Crystal record: YLuF6 (Fm-3m)

YLuF6 was modelled from ScF3 (Pm-3m) by replacing Sc by Lu, then replacing 50% of the Lu by Y in an ordered pattern.

VASP relaxed the cell in PBEsol, with PBE PAW potentials (F, Y_sv, Lu), a 520 eV cutoff, Gaussian smearing of 0.02 eV. That geometry also served for the hybrid HSE06@PBE (GPAW). A copy was also relaxed with the machine-learned potential PET-MAD-S 1.6 and rSCAN (GPAW).

Computing times, on virtual CPUs of a shared Intel Xeon server
Method | k-points | One run
PBEsol (VASP) | 5×5×5 | not given
rSCAN (GPAW) | 5×5×5 | 4.1 min on 2 CPUs
HSE06@PBE (GPAW) | 3×3×3 | 1.7 min on 2 CPUs
PET-MAD-S 1.6 | n/a | under 1 s on 1 CPU
One run is the wall time to compute the 8-atom cell from scratch, at fixed geometry with those k-points, plus any analysis of its bands, orbitals and charges, which differs between methods.

data_YLuF6
_symmetry_space_group_name_H-M 'Fm-3m'
_symmetry_Int_Tables_number 225
_cell_length_a 8.597
_cell_length_b 8.597
_cell_length_c 8.597
_cell_angle_alpha 90
_cell_angle_beta 90
_cell_angle_gamma 90
loop_
_atom_site_label
_atom_site_fract_x
_atom_site_fract_y
_atom_site_fract_z
F1 0 0 0.2518
Y1 0 0 0
Lu1 0 0 0.5

Y has 6 F at 2.16 Å; Lu has 6 F at 2.13 Å.

Property | Method and value
Band gap (eV) | PBEsol gives 6.42, HSE06@PBE gives 9.32, rSCAN gives 6.96
Formation energy (eV/atom) | PBEsol gives −4.064, PET-MAD-S 1.6 gives −4.379, rSCAN gives −4.369
Volume per atom (Å³) | PBEsol gives 19.85, PET-MAD-S 1.6 gives 19.85, rSCAN gives 19.94
Mean static permittivity | PBEsol gives 6.3
Bulk modulus (GPa) | PBEsol gives 81, PET-MAD-S 1.6 gives 82
Harmonic-mean electron mass (m_e) | PBEsol gives 0.633
Long-wavelength refractive index | PBEsol gives 1.42

In PBEsol the gap is direct in this ordered cell; the valence edge is mainly Lu f; the conduction edge is mainly F s and Y s.

At 0 K, PBEsol finds no imaginary vibration at the zone centre, though PET-MAD-S 1.6 finds it unstable, with imaginary vibration at the zone centre (down to 59i cm⁻¹).